Relaxed structures from a DFT study of interstitial Ar in ZnInGaO4 (R3m)

They can include metastable forms and reference structures, such as a clean host or a free molecule. Learned potentials proposed many of the starting structures, and made any amorphous part.

A periodic cell (ArGa25In25O100Zn25, charge +2), relaxed in r2SCAN:
176
Lattice="-8.2766 -4.7785 8.5883 0 9.557 8.5883 -8.2766 4.7785 -8.5883" pbc="T T T"
Ga -9.927 3.794 -6.053
O -8.276 4.739 -6.073
Ga -8.239 6.628 -6.056
Ga -6.614 3.828 -6.048
O -9.928 3.801 -4.108
O -6.614 3.816 -4.1
O -8.272 6.645 -4.104
In -6.641 7.622 -3.111
In -13.24 1.898 -3.033
In -9.932 1.899 -3.034
In -6.619 1.902 -3.049
In -3.31 1.899 -3.044
In -11.585 4.75 -3.036
In -8.275 4.752 -3.018
In -4.97 4.766 -3.045
In -9.924 7.598 -3.025
In -8.283 10.501 -3.035
O -11.587 2.848 -1.973
O -8.268 2.846 -1.975
O -4.958 2.849 -1.976
O -9.93 5.706 -1.966
O -6.606 5.732 -1.974
O -8.26 8.584 -1.971
Zn -5.641 8.998 -0.252
Zn -3.311 5.282 -0.093
Zn -13.233 0.016 -0.017
Zn -9.938 0.015 -0.021
Zn -4.992 2.752 -0.015
Zn -1.62 2.754 -0.026
Zn -14.884 2.854 -0.012
Zn -11.585 2.858 -0.013
Zn -8.286 2.854 -0.014
Zn -13.236 5.696 -0.005
Zn -9.937 5.699 -0.005
Zn -6.623 5.707 -0.019
Zn -11.585 8.578 0.005
Zn -8.382 8.582 -0.015
Zn -9.934 11.44 0.015
Zn -8.277 14.326 0.004
O -8.252 10.492 0.55
O -13.235 1.914 0.563
O -9.935 1.912 0.563
O -6.655 1.883 0.566
O -3.303 1.885 0.569
O -5.019 4.663 0.579
O -11.587 4.761 0.565
O -8.277 4.762 0.562
O -9.955 7.607 0.57
O -6.678 7.632 0.555
O -3.304 6.438 1.695
O -4.949 8.675 2.413
Ga -4.966 -0.983 2.536
Ga -11.586 -0.944 2.525
Ga -8.28 -0.949 2.539
O -13.238 -0.001 2.523
O -9.933 -0.001 2.527
O -6.617 -0.038 2.516
O -3.308 -0.043 2.502
Ga -13.233 1.907 2.524
Ga -9.937 1.907 2.523
Ga -6.653 1.851 2.532
Ga -3.306 1.859 2.538
O -4.991 2.758 2.525
O -1.623 2.759 2.537
O -14.89 2.854 2.538
O -11.584 2.861 2.523
O -8.278 2.854 2.539
Ga -5.088 4.629 2.547
Ga -1.53 4.628 2.548
Ga -14.889 4.773 2.517
Ga -11.585 4.767 2.519
Ga -8.282 4.772 2.517
O -13.236 5.725 2.53
O -9.935 5.726 2.53
O -6.615 5.735 2.483
Ga -13.238 7.638 2.529
Ga -9.931 7.638 2.53
Ga -6.601 7.647 2.529
O -11.584 8.589 2.509
O -8.266 8.587 2.513
Ga -11.586 10.495 2.533
Ga -8.275 10.499 2.531
Ga -4.988 10.576 2.52
O -9.927 11.442 2.494
O -6.639 11.483 2.526
O -3.309 5.354 2.679
Ga -3.308 7.931 2.814
O -11.588 -0.965 4.484
O -8.279 -0.964 4.486
O -4.968 -0.977 4.482
O -13.224 1.897 4.482
O -9.948 1.9 4.482
O -6.621 1.868 4.484
O -3.311 1.886 4.485
O -4.989 4.726 4.494
O -1.629 4.729 4.495
O -14.932 4.789 4.451
O -11.587 4.766 4.473
O -8.241 4.789 4.453
O -13.247 7.663 4.467
O -9.927 7.662 4.469
O -6.564 7.652 4.468
O -11.587 10.507 4.476
O -8.272 10.504 4.476
O -4.953 10.48 4.477
O -3.31 7.613 4.589
In -8.276 -2.875 5.542
In -9.926 -0.011 5.537
In -8.254 2.843 5.478
In -11.587 2.871 5.506
In -13.253 5.757 5.47
In -9.921 5.756 5.473
In -14.903 8.604 5.526
In -8.269 8.602 5.528
In -6.622 -0.027 5.572
In -4.969 2.82 5.567
In -6.612 5.724 5.552
In -3.309 5.665 5.604
In -11.587 8.606 5.557
In -4.985 8.601 5.66
In -1.634 8.601 5.659
O -13.325 3.862 6.537
O -9.849 3.861 6.537
O -9.937 -1.926 6.607
O -6.627 -1.934 6.615
O -4.965 0.926 6.623
O -11.585 0.967 6.637
O -8.291 0.951 6.615
O -6.633 3.804 6.618
O -3.308 3.776 6.627
O -14.911 6.691 6.589
O -11.588 6.67 6.578
O -8.261 6.689 6.595
O -4.959 6.656 6.63
O -1.657 6.656 6.63
O -13.25 9.544 6.609
O -9.925 9.543 6.607
O -6.638 9.556 6.627
O -3.308 9.554 6.643
Zn -9.258 4.218 8.337
Zn -11.585 6.737 8.536
Zn -14.971 6.811 8.548
Zn -8.276 0.929 8.571
Ar -11.589 3.377 8.571
Zn -6.509 3.801 8.574
Zn -4.961 6.662 8.604
Zn -8.198 6.81 8.558
Zn -6.617 9.548 8.593
Zn -3.309 9.522 8.617
O -8.216 2.855 9.142
O -6.639 5.711 9.139
O -3.309 5.705 9.145
O -13.295 5.853 9.111
O -9.878 5.851 9.112
O -11.585 8.62 9.144
O -4.974 8.576 9.144
O -1.642 8.576 9.143
O -8.239 -2.896 9.155
O -9.879 -0.119 9.167
O -6.62 -0.017 9.151
O -4.937 2.825 9.159
O -14.889 8.647 9.16
O -8.284 8.649 9.16
O -9.944 3.896 11.004
O -8.28 0.957 11.069
Ga -8.293 2.869 11.117
O -6.626 3.809 11.102
Ga -6.618 5.721 11.12
Ga -9.906 5.797 11.11
O -11.586 6.695 11.069
O -8.254 6.705 11.105
O -4.965 6.666 11.082
O -8.332 2.873 13.056
O -9.94 5.703 13.065
O -6.626 5.728 13.063
O -8.257 4.777 15.214

A periodic cell (ArGa25In25O100Zn25, charge +1, atomic moments summing to 0.9 μB), relaxed in r2SCAN:
176
Lattice="-8.2766 -4.7785 8.5883 0 9.557 8.5883 -8.2766 4.7785 -8.5883" pbc="T T T"
Ga -9.929 3.81 -6.057
Ga -6.617 3.841 -6.053
O -8.278 4.764 -6.083
Ga -8.251 6.659 -6.063
O -9.92 3.809 -4.11
O -6.613 3.83 -4.109
O -8.269 6.658 -4.113
In -6.615 1.911 -3.054
In -3.298 1.899 -3.052
In -6.63 7.626 -3.108
In -13.236 1.901 -3.038
In -9.925 1.903 -3.039
In -11.58 4.764 -3.048
In -8.266 4.762 -3.023
In -4.962 4.769 -3.034
In -9.909 7.613 -3.009
In -8.259 10.506 -3.017
O -4.95 2.847 -2.002
O -11.581 2.856 -1.981
O -8.264 2.85 -1.982
O -9.925 5.711 -1.972
O -6.604 5.735 -1.98
O -8.233 8.583 -1.956
Zn -5.605 8.973 -0.231
Zn -4.981 2.692 -0.054
Zn -13.227 0.016 -0.018
Zn -9.931 0.011 -0.02
Zn -1.637 2.822 -0.01
Zn -14.881 2.859 -0.024
Zn -11.578 2.859 -0.021
Zn -8.271 2.854 -0.018
Zn -3.404 5.415 -0.04
Zn -13.231 5.708 -0.033
Zn -9.934 5.709 -0.013
Zn -6.608 5.694 -0.005
Zn -8.378 8.599 -0.002
O -5.072 4.536 0.508
O -11.586 4.764 0.55
O -8.293 4.757 0.543
O -6.693 7.635 0.531
O -8.26 10.515 0.544
O -13.231 1.917 0.556
O -9.927 1.911 0.554
O -6.651 1.864 0.564
O -3.29 1.878 0.561
O -9.965 7.618 0.558
O -4.143 6.592 1.432
O -6.627 5.743 2.446
Ga -11.574 -0.953 2.524
Ga -8.272 -0.961 2.539
Ga -4.962 -0.972 2.531
O -13.227 -0.004 2.511
O -9.924 -0.005 2.508
O -6.611 -0.023 2.515
O -3.307 -0.019 2.507
Ga -13.228 1.905 2.519
Ga -9.924 1.903 2.515
Ga -6.608 1.896 2.519
Ga -3.309 1.9 2.533
O -1.622 2.809 2.493
O -14.883 2.859 2.525
O -11.575 2.861 2.512
O -8.268 2.855 2.535
Ga -1.545 4.69 2.539
Ga -14.876 4.777 2.505
Ga -11.577 4.769 2.503
Ga -8.262 4.779 2.499
Ga -4.958 4.791 2.472
O -13.225 5.73 2.517
O -9.93 5.733 2.527
Ga -13.233 7.642 2.527
Ga -9.927 7.646 2.521
Ga -6.575 7.654 2.502
O -11.582 8.597 2.517
O -8.263 8.597 2.489
O -4.972 8.713 2.487
Ga -11.582 10.502 2.532
Ga -8.272 10.508 2.526
Ga -4.978 10.571 2.535
O -9.927 11.455 2.5
O -6.636 11.497 2.51
O -4.958 2.841 2.553
Ga -3.378 7.647 2.741
O -3.178 5.487 2.882
O -14.91 4.792 4.445
O -8.238 4.8 4.431
O -11.576 -0.957 4.48
O -8.277 -0.965 4.482
O -4.96 -0.975 4.479
O -13.217 1.896 4.474
O -9.945 1.89 4.472
O -6.606 1.868 4.468
O -3.281 1.895 4.481
O -1.546 4.709 4.524
O -11.582 4.762 4.462
O -5.016 4.769 4.475
O -13.24 7.661 4.468
O -9.922 7.671 4.463
O -6.588 7.654 4.462
O -11.582 10.508 4.479
O -8.268 10.51 4.471
O -4.956 10.52 4.49
O -3.327 7.647 4.575
In -8.238 2.849 5.438
In -9.913 5.757 5.444
In -8.276 -2.878 5.528
In -11.577 2.87 5.505
In -4.959 2.852 5.507
In -6.608 5.734 5.543
In -3.3 5.677 5.517
In -13.24 5.751 5.475
In -14.903 8.604 5.526
In -8.26 8.603 5.526
In -9.924 -0.006 5.557
In -6.613 -0.022 5.561
In -11.58 8.604 5.557
In -4.98 8.609 5.616
In -1.645 8.593 5.617
O -13.311 3.856 6.539
O -9.812 3.864 6.496
O -9.927 -1.925 6.607
O -6.621 -1.931 6.603
O -11.585 0.986 6.644
O -8.275 0.959 6.599
O -4.958 0.95 6.598
O -6.629 3.806 6.605
O -3.312 3.799 6.601
O -14.891 6.698 6.597
O -11.571 6.666 6.577
O -8.268 6.684 6.597
O -4.952 6.667 6.617
O -1.656 6.662 6.609
O -13.243 9.545 6.605
O -9.918 9.546 6.605
O -6.632 9.558 6.621
O -3.303 9.563 6.631
Zn -9.172 4.235 8.273
Ar -11.492 3.57 8.523
Zn -11.572 6.724 8.543
Zn -8.286 -4.76 8.582
Zn -8.279 0.944 8.561
Zn -6.474 3.807 8.559
Zn -3.306 3.822 8.563
Zn -4.94 6.671 8.576
Zn -1.659 6.679 8.58
Zn -14.961 6.819 8.564
Zn -8.184 6.806 8.558
Zn -6.609 9.536 8.588
Zn -3.301 9.524 8.601
O -8.249 -2.865 9.141
O -6.612 -0.009 9.13
O -8.186 2.866 9.131
O -6.619 5.715 9.132
O -3.3 5.715 9.146
O -9.851 5.826 9.116
O -13.29 5.857 9.106
O -11.579 8.613 9.135
O -4.963 8.578 9.141
O -1.639 8.584 9.141
O -9.941 -0.021 9.15
O -4.916 2.83 9.154
O -8.274 8.639 9.16
O -14.895 8.668 9.151
O -8.253 0.959 11.041
O -10.018 3.766 11.002
Ga -8.3 2.865 11.108
O -6.623 3.811 11.091
Ga -9.931 5.705 11.094
Ga -6.619 5.724 11.115
O -11.573 6.686 11.056
O -8.272 6.678 11.105
O -4.964 6.671 11.086
O -8.311 2.872 13.047
O -9.932 5.686 13.043
O -6.617 5.727 13.062
O -8.264 4.777 15.201

A periodic cell (ArGa9In9O36Zn9), relaxed in r2SCAN:
64
Lattice="-4.966 -8.6013 0 4.966 -8.6013 0 -1.6553 -4.7785 8.5883" pbc="T T T"
Zn 3.266 -5.718 0.007
Zn 1.637 -14.175 0.074
Zn 4.765 -8.737 0.104
O -0.106 -15.253 0.603
O -1.669 -12.425 0.585
O 1.651 -12.341 0.599
O 0.107 -9.625 0.591
O 3.182 -9.648 0.625
O 1.644 -6.711 0.587
O -1.524 -6.57 0.612
O 0.002 -3.833 0.605
O -3.537 -9.759 0.679
O -1.657 -8.619 2.394
O -0.067 -17.205 2.532
Ga -0.027 -15.297 2.514
O 1.653 -14.337 2.46
Ga -1.656 -12.43 2.549
O -0.005 -11.476 2.523
Ga -3.342 -9.593 2.52
Ga -1.636 -6.692 2.536
O -1.684 -14.336 2.593
Ga 1.655 -12.413 2.562
O 3.33 -11.503 2.568
Ga -0.005 -9.576 2.564
Ga 3.267 -9.594 2.58
O 1.635 -8.606 2.562
Ga 1.647 -6.707 2.56
O 0.026 -5.727 2.62
Ga 0.003 -3.841 2.579
O -3.317 -11.533 2.673
O -1.686 -18.193 4.502
O -3.314 -15.335 4.502
O 0.03 -15.316 4.453
O -1.593 -12.418 4.481
O 1.642 -12.431 4.482
O -0.025 -9.562 4.495
O -3.291 -9.535 4.45
O -1.665 -6.739 4.457
O -4.99 -12.448 4.589
In -0.002 -17.2 5.514
In -1.606 -14.372 5.459
In 1.627 -14.376 5.509
In -3.276 -11.466 5.476
In 0.001 -5.781 5.53
In 0.002 -11.479 5.556
In 3.279 -11.481 5.588
In -1.666 -8.608 5.564
In 1.65 -8.615 5.556
O -1.65 -16.263 6.598
O -3.079 -13.445 6.554
O 0.008 -13.393 6.605
O -1.66 -10.517 6.608
O 1.629 -10.515 6.634
O -4.958 -10.378 6.596
O -3.314 -7.669 6.617
O -0.008 -7.656 6.614
O -1.832 -4.887 6.594
Ar -4.917 -12.546 7.782
Zn 0.033 -13.374 8.545
Zn -1.677 -16.268 8.55
Zn -2.848 -13.211 8.555
Zn -1.579 -10.446 8.557
Zn -3.287 -7.685 8.571
Zn -0.006 -7.685 8.57

A periodic cell (ArGa9In9O36Zn9, charge +2), relaxed in HSE06:
64
Lattice="-4.966 -8.6013 0 4.966 -8.6013 0 -1.6553 -4.7785 8.5883" pbc="T T T"
O -1.63 -12.379 0.532
O 1.626 -12.274 0.505
O 3.32 -9.48 0.524
O 0.033 -3.683 0.513
O -0.018 -15.227 0.556
O -3.331 -9.526 0.571
O 0.045 -9.535 0.58
O 1.69 -6.622 0.556
O -1.645 -7.812 1.715
O 1.689 -14.209 2.406
O -0.011 -5.609 2.427
O 0.008 -17.125 2.49
Ga 0.031 -15.212 2.519
O -1.645 -14.287 2.519
Ga -1.642 -12.391 2.51
Ga 1.668 -12.335 2.492
O -3.306 -11.461 2.496
O 0.02 -11.459 2.543
O 3.32 -11.396 2.472
Ga -3.417 -9.596 2.526
Ga 0.136 -9.59 2.534
Ga 3.316 -9.469 2.482
O 1.673 -8.511 2.462
Ga 1.647 -6.611 2.532
Ga 0.004 -3.733 2.503
O -1.644 -8.88 2.671
Ga -1.648 -6.332 2.816
O -1.67 -18.076 4.416
O 0.06 -15.192 4.443
O -3.346 -15.197 4.462
O -4.965 -12.386 4.46
O -1.663 -12.361 4.457
O 1.688 -12.41 4.453
O -3.33 -9.524 4.463
O 0.063 -9.498 4.457
O -1.647 -6.628 4.577
In -0.004 -17.111 5.448
In -1.641 -14.264 5.47
In -3.316 -11.41 5.475
In 0.039 -11.428 5.458
In 3.298 -11.407 5.452
In -1.641 -8.558 5.511
In 1.67 -8.531 5.52
In 0.024 -5.652 5.616
In 1.643 -14.26 5.66
O -1.652 -16.158 6.549
O -5.045 -10.409 6.506
O -1.573 -10.437 6.515
O -3.286 -13.284 6.618
O -0.026 -13.3 6.595
O 1.67 -10.451 6.585
O -3.309 -7.615 6.566
O 0.016 -7.595 6.597
O -1.638 -4.694 6.609
Zn -0.602 -18.69 8.312
Zn -1.047 -10.096 8.324
Zn -3.303 -19.08 8.544
Zn 1.661 -16.152 8.525
Zn -1.68 -16.137 8.506
Zn -3.291 -13.653 8.49
Zn -1.648 -21.914 8.565
Zn -4.918 -16.153 8.555
Zn 0.004 -13.311 8.561
Ar -3.313 -10.92 8.555

A periodic cell (ArGa9In9O36Zn9, charge +1, net moment 1 μB), relaxed in HSE06:
64
Lattice="-4.966 -8.6013 0 4.966 -8.6013 0 -1.6553 -4.7785 8.5883" pbc="T T T"
Zn -1.619 -14.303 0.001
O -1.609 -12.374 0.539
O 1.63 -12.25 0.503
O -3.382 -9.662 0.522
O 3.314 -9.493 0.523
O 0.056 -3.734 0.533
O 0.002 -15.235 0.555
O -0.019 -9.448 0.579
O 1.699 -6.626 0.551
O -2.434 -7.654 1.482
O 1.702 -8.515 2.445
O -0.067 -5.722 2.43
O 0.011 -17.128 2.476
Ga 0.061 -15.212 2.523
O -1.641 -14.285 2.494
O 1.658 -14.155 2.5
Ga -1.638 -12.375 2.517
Ga 1.685 -12.319 2.515
O -3.293 -11.445 2.542
O 0.031 -11.431 2.512
O 3.345 -11.406 2.463
Ga -3.292 -9.488 2.478
Ga 0.118 -9.545 2.548
Ga 3.348 -9.481 2.496
Ga 1.647 -6.62 2.541
Ga 0.019 -3.787 2.501
Ga -1.708 -6.568 2.751
O -1.538 -8.814 2.891
O -1.651 -18.087 4.438
O -3.32 -15.197 4.475
O 0.045 -15.201 4.466
O -4.96 -12.42 4.454
O -1.63 -12.377 4.466
O 1.705 -12.381 4.487
O -3.37 -9.523 4.464
O 0.176 -9.536 4.49
O -1.658 -6.603 4.571
In -3.309 -11.415 5.424
In -1.622 -8.574 5.393
In 0.01 -17.115 5.467
In -1.639 -14.259 5.505
In 0.071 -11.436 5.469
In 3.316 -11.417 5.477
In 1.66 -14.27 5.64
In 1.704 -8.539 5.551
In 0.021 -5.669 5.607
O -5.038 -10.423 6.511
O -1.542 -10.426 6.453
O -1.639 -16.153 6.577
O -3.297 -13.27 6.62
O -0.008 -13.308 6.603
O 1.699 -10.454 6.628
O -3.281 -7.627 6.565
O 0.015 -7.623 6.558
O -1.628 -4.7 6.618
Zn -0.973 -10.096 8.247
Zn -0.581 -18.687 8.329
Zn -4.906 -16.226 8.514
Zn 1.69 -16.161 8.524
Zn -1.676 -16.084 8.549
Zn -3.384 -13.559 8.538
Ar -3.227 -10.759 8.489
Zn -1.638 -21.936 8.585
Zn 0.003 -13.319 8.572

A periodic cell (ArGa9In9O36Zn9), relaxed in HSE06:
64
Lattice="-4.966 -8.6013 0 4.966 -8.6013 0 -1.6553 -4.7785 8.5883" pbc="T T T"
Zn -0.149 -11.565 0.079
Zn 1.668 -8.424 0.077
Zn -1.503 -2.956 0.093
O -0.005 -15.288 0.563
O -1.737 -12.482 0.589
O 1.651 -12.522 0.619
O -3.315 -9.562 0.56
O -0.081 -9.509 0.597
O 3.391 -9.502 0.618
O -1.654 -6.684 0.56
O 1.665 -6.591 0.589
O 0.088 -3.873 0.581
O 3.34 -11.484 2.445
Ga 0.005 -15.294 2.543
Ga -1.677 -12.437 2.545
Ga 1.662 -12.448 2.524
O -3.312 -11.463 2.522
O -0.016 -11.478 2.474
Ga -3.312 -9.559 2.527
Ga -0.019 -9.545 2.492
Ga 3.336 -9.549 2.523
O 1.657 -8.581 2.478
Ga -1.654 -6.686 2.527
Ga 1.657 -6.663 2.545
O -0.005 -5.734 2.52
O 0.03 -17.174 2.579
O 1.646 -14.375 2.58
O -1.629 -14.35 2.564
O -1.68 -8.586 2.564
Ga 0.024 -3.835 2.556
O -1.651 -18.19 4.438
O 1.685 -12.41 4.439
O 0.011 -9.563 4.424
O -3.324 -15.269 4.462
O -4.966 -12.423 4.49
O -1.679 -12.422 4.463
O -3.32 -9.594 4.466
O -1.627 -6.662 4.466
O -0.004 -15.288 4.561
In 0.004 -17.237 5.502
In -1.683 -14.319 5.52
In 1.689 -14.32 5.502
In -3.308 -11.465 5.549
In 3.31 -11.466 5.543
In 0.002 -11.43 5.483
In -1.624 -8.618 5.471
In 1.624 -8.62 5.48
In -0.001 -5.736 5.549
O -1.828 -16.353 6.558
O -3.313 -13.376 6.598
O 0.009 -13.177 6.558
O -4.973 -10.508 6.596
O -1.652 -10.513 6.575
O 1.661 -10.514 6.57
O -3.133 -7.745 6.557
O 0.003 -7.646 6.574
O -1.661 -4.771 6.596
Ar 0.005 -15.295 7.623
Zn -1.666 -10.517 8.531
Zn 1.675 -10.524 8.523
Zn -0.001 -7.634 8.529
Zn -6.6 -13.36 8.568
Zn -3.342 -13.361 8.57
Zn -4.973 -10.54 8.567

A periodic cell (ArGa9In9O36Zn9, charge +2), relaxed in DD-RSH-CAM:
64
Lattice="-4.966 -8.6013 0 4.966 -8.6013 0 -1.6553 -4.7785 8.5883" pbc="T T T"
O -1.633 -12.367 0.544
O 1.623 -12.282 0.514
O 3.317 -9.477 0.537
O 0.035 -3.69 0.518
O -0.015 -15.216 0.567
O -3.332 -9.522 0.577
O 0.044 -9.531 0.586
O 1.687 -6.612 0.565
O -1.644 -7.828 1.751
O 1.694 -14.209 2.428
O -0.015 -5.608 2.442
O 0.007 -17.124 2.484
Ga 0.028 -15.211 2.524
O -1.645 -14.284 2.507
Ga -1.641 -12.387 2.51
Ga 1.67 -12.337 2.497
O -3.313 -11.459 2.502
O 0.025 -11.458 2.532
O 3.32 -11.399 2.461
Ga -3.417 -9.595 2.528
Ga 0.136 -9.591 2.539
Ga 3.315 -9.47 2.487
O 1.673 -8.512 2.457
Ga 1.65 -6.611 2.535
Ga 0.002 -3.735 2.503
O -1.644 -8.903 2.651
Ga -1.646 -6.336 2.825
O -1.669 -18.079 4.416
O 0.055 -15.195 4.445
O -3.342 -15.197 4.461
O -4.968 -12.384 4.461
O -1.659 -12.362 4.454
O 1.69 -12.401 4.459
O -3.333 -9.519 4.461
O 0.066 -9.496 4.458
O -1.646 -6.631 4.584
In -0.005 -17.114 5.446
In -1.641 -14.261 5.473
In -3.315 -11.41 5.452
In 0.04 -11.423 5.455
In 3.299 -11.405 5.455
In -1.642 -8.559 5.511
In 1.67 -8.534 5.519
In 0.026 -5.651 5.614
In 1.642 -14.257 5.653
O -1.651 -16.158 6.535
O -5.041 -10.409 6.49
O -1.576 -10.435 6.497
O -3.288 -13.286 6.603
O -0.023 -13.297 6.581
O 1.67 -10.45 6.58
O -3.312 -7.609 6.558
O 0.016 -7.592 6.582
O -1.639 -4.694 6.597
Zn -0.587 -18.697 8.301
Zn -1.063 -10.106 8.313
Zn 1.659 -16.151 8.531
Zn -1.674 -16.135 8.511
Zn -3.292 -13.644 8.496
Zn -1.653 -21.91 8.568
Zn -3.303 -19.069 8.559
Zn -4.926 -16.149 8.556
Zn 0.006 -13.308 8.563
Ar -3.311 -10.953 8.556

A periodic cell (ArGa9In9O36Zn9, charge +1, net moment 1 μB), relaxed in DD-RSH-CAM:
64
Lattice="-4.966 -8.6013 0 4.966 -8.6013 0 -1.6553 -4.7785 8.5883" pbc="T T T"
Zn -1.62 -14.311 0.017
Zn -4.933 -8.558 0.012
O 1.625 -12.257 0.514
O -3.353 -9.637 0.547
O 3.323 -9.491 0.541
O 0.073 -3.72 0.537
O 0.004 -15.236 0.57
O -1.615 -12.38 0.552
O -0.006 -9.459 0.584
O 1.698 -6.619 0.559
O -2.325 -7.578 1.418
O 1.686 -8.52 2.444
O -0.055 -5.703 2.436
O 0.03 -17.136 2.477
Ga 0.061 -15.221 2.526
O -1.638 -14.292 2.493
O 1.653 -14.156 2.516
Ga -1.633 -12.383 2.522
Ga 1.677 -12.315 2.514
O 0.028 -11.428 2.515
O 3.34 -11.409 2.462
Ga -3.301 -9.539 2.5
Ga 3.343 -9.478 2.5
Ga 1.649 -6.626 2.54
Ga 0.015 -3.784 2.502
O -3.297 -11.466 2.554
Ga 0.084 -9.539 2.552
Ga -1.703 -6.519 2.756
O -1.594 -8.85 2.853
O -1.655 -18.086 4.426
O -3.319 -15.2 4.47
O 0.043 -15.212 4.466
O -4.971 -12.423 4.454
O -1.628 -12.385 4.463
O 1.701 -12.38 4.486
O -3.384 -9.545 4.487
O 0.17 -9.528 4.481
O -1.655 -6.615 4.561
In -3.313 -11.432 5.424
In -1.626 -8.584 5.379
In 0.004 -17.122 5.472
In -1.633 -14.267 5.506
In 0.068 -11.434 5.467
In 3.308 -11.421 5.477
In 1.698 -8.543 5.543
In 1.657 -14.275 5.639
In 0.018 -5.675 5.604
O -1.53 -10.427 6.443
O -5.062 -10.429 6.503
O -1.645 -16.162 6.572
O -3.295 -13.276 6.606
O -0.004 -13.313 6.597
O 1.696 -10.453 6.627
O -3.282 -7.626 6.556
O 0.015 -7.621 6.554
O -1.63 -4.713 6.612
Zn -0.977 -10.094 8.25
Zn -0.594 -18.691 8.324
Zn -4.904 -16.199 8.52
Zn 1.69 -16.16 8.534
Zn -3.357 -13.546 8.534
Ar -3.24 -10.675 8.451
Zn -1.677 -16.089 8.559
Zn 0.009 -13.317 8.586

A periodic cell (ArGa9In9O36Zn9), relaxed in DD-RSH-CAM:
64
Lattice="-4.966 -8.6013 0 4.966 -8.6013 0 -1.6553 -4.7785 8.5883" pbc="T T T"
Zn -0.137 -11.559 0.088
Zn 1.668 -8.437 0.086
Zn -1.513 -2.95 0.103
O -0.005 -15.288 0.568
O -1.727 -12.476 0.596
O 1.651 -12.524 0.632
O -3.313 -9.561 0.569
O -0.08 -9.51 0.615
O 3.393 -9.501 0.631
O -1.654 -6.686 0.569
O 1.665 -6.602 0.596
O 0.079 -3.868 0.587
O 3.339 -11.483 2.449
Ga 0.006 -15.294 2.541
Ga -1.676 -12.436 2.546
Ga 1.662 -12.449 2.529
O -3.312 -11.464 2.521
O -0.016 -11.478 2.478
Ga -3.31 -9.559 2.53
Ga -0.02 -9.544 2.504
Ga 3.336 -9.548 2.528
O 1.657 -8.581 2.481
Ga -1.653 -6.688 2.53
Ga 1.656 -6.664 2.546
O -0.004 -5.733 2.519
O 0.031 -17.174 2.576
O 1.646 -14.376 2.577
O -1.631 -14.349 2.562
O -1.68 -8.586 2.563
Ga 0.023 -3.835 2.555
O -1.651 -18.189 4.438
O 1.685 -12.41 4.438
O 0.009 -9.562 4.432
O -3.325 -15.269 4.458
O -4.966 -12.423 4.486
O -1.68 -12.421 4.459
O -3.32 -9.593 4.465
O -1.627 -6.663 4.464
O -0.004 -15.288 4.555
In 0.004 -17.237 5.489
In -1.684 -14.319 5.504
In 1.689 -14.32 5.489
In -3.308 -11.464 5.54
In 3.309 -11.466 5.536
In 0.001 -11.432 5.486
In -1.627 -8.617 5.475
In 1.625 -8.618 5.484
In -0.001 -5.736 5.541
O -1.821 -16.347 6.542
O 0.007 -13.185 6.542
O -3.142 -7.74 6.541
O -3.312 -13.377 6.585
O -4.974 -10.507 6.583
O -1.655 -10.515 6.568
O 1.662 -10.515 6.563
O 0.003 -7.642 6.567
O -1.662 -4.772 6.583
Ar 0.005 -15.294 7.627
Zn -1.662 -10.516 8.539
Zn 1.671 -10.521 8.53
Zn -0.001 -7.638 8.537
Zn -6.6 -13.362 8.569
Zn -3.337 -13.364 8.572
Zn -4.971 -10.54 8.569

A periodic cell (ArGa9In9O36Zn9, charge +1, net moment 1 μB), relaxed in HSE06:
64
Lattice="-4.966 -8.6013 0 4.966 -8.6013 0 -1.6553 -4.7785 8.5883" pbc="T T T"
Zn -1.622 -14.308 0.006
Zn -4.933 -8.56 0.004
O -1.613 -12.379 0.543
O 1.626 -12.25 0.504
O -3.361 -9.647 0.535
O 3.323 -9.49 0.528
O 0.067 -3.715 0.529
O -0.002 -15.243 0.561
O -0.006 -9.458 0.575
O 1.699 -6.627 0.552
O -2.319 -7.596 1.414
O 1.689 -8.514 2.443
O -0.055 -5.705 2.431
O 0.026 -17.135 2.478
Ga 0.064 -15.22 2.523
O -1.635 -14.295 2.495
O 1.656 -14.154 2.506
Ga -1.635 -12.386 2.518
Ga 1.677 -12.312 2.509
O 0.024 -11.43 2.518
O 3.344 -11.41 2.462
Ga -3.307 -9.536 2.493
Ga 0.091 -9.54 2.543
Ga 3.341 -9.479 2.494
Ga 1.648 -6.619 2.539
Ga 0.018 -3.787 2.5
O -3.296 -11.462 2.555
Ga -1.701 -6.529 2.742
O -1.591 -8.847 2.862
O -1.655 -18.085 4.426
O -3.321 -15.2 4.472
O 0.045 -15.21 4.465
O -4.968 -12.421 4.457
O -1.63 -12.384 4.465
O 1.703 -12.387 4.484
O -3.382 -9.541 4.482
O 0.165 -9.527 4.48
O -1.655 -6.615 4.557
In -3.313 -11.426 5.438
In -1.629 -8.586 5.391
In 0 -17.12 5.481
In -1.637 -14.269 5.511
In 0.071 -11.438 5.472
In 3.309 -11.417 5.48
In 1.656 -14.277 5.647
In 1.704 -8.54 5.553
In 0.023 -5.673 5.611
O -5.059 -10.429 6.52
O -1.532 -10.432 6.46
O -1.642 -16.157 6.583
O -3.292 -13.269 6.619
O -0.008 -13.313 6.606
O 1.693 -10.456 6.628
O -3.281 -7.631 6.566
O 0.01 -7.623 6.556
O -1.63 -4.71 6.619
Zn -0.606 -18.686 8.332
Zn -0.961 -10.087 8.252
Zn -4.9 -16.21 8.51
Zn 1.691 -16.157 8.529
Zn -3.36 -13.549 8.534
Ar -3.239 -10.664 8.466
Zn -1.681 -16.088 8.554
Zn 0.008 -13.321 8.579
